Relaxed structures: GaAlN2

The amount of C in GaAlN2 was varied, by putting it in place of one N atom in cells of 28, 16 and 8 atoms. In each cell the atoms and the lattice relaxed.

C substituting for N in GaAlN2 (R-3m), 7.14% C, spin-polarized, relaxed in PBE (VASP):
{"group": "R3", "cell": {"a": 7.834, "c": 14.527}, "sites": [["Al", "3a", 0, 0, 0.0719], ["Al", "9b", 0.0479, 0.8099, 0.7381], ["Al", "9b", 0.142, 0.427, 0.0718], ["C", "3a", 0, 0, 0.3218], ["Ga", "3a", 0, 0, 0.5714], ["Ga", "9b", 0.0471, 0.8113, 0.2392], ["Ga", "9b", 0.1426, 0.4289, 0.5716], ["N", "3a", 0, 0, 0.8178], ["N", "9b", 0.0454, 0.8107, 0.9922], ["N", "9b", 0.046, 0.8066, 0.4854], ["N", "9b", 0.1399, 0.4254, 0.8153], ["N", "9b", 0.1442, 0.432, 0.3254]]}

C substituting for N in GaAlN2 (R-3m), 12.5% C, spin-polarized, relaxed in PBE (VASP):
{"group": "R3m", "cell": {"a": 5.94, "c": 14.542}, "sites": [["Al", "3a", 0, 0, 0.4999], ["Al", "9b", 0.0017, 0.5009, 0.4994], ["C", "3a", 0, 0, 0.251], ["Ga", "3a", 0, 0, 0.0004], ["Ga", "9b", 0.0017, 0.5008, 0.9988], ["N", "3a", 0, 0, 0.7509], ["N", "9b", 0.0025, 0.5012, 0.7559], ["N", "9b", 0.1679, 0.3357, 0.5786]]}

C substituting for N in GaAlN2 (R-3m), 25% C, relaxed in PBE (VASP):
8
Lattice="-2.9523 0 0 1.4762 -2.5568 0 0 1.7045 9.9418" pbc="T T T"
C 0 -1.705 1.257
Al -1.476 -0.852 2.607
N 0 0 3.727
Ga -1.476 0.852 5.03
N -1.476 -0.852 6.251
Al 0 0 7.445
N -1.476 0.852 8.546
Ga -1.476 -0.852 9.877
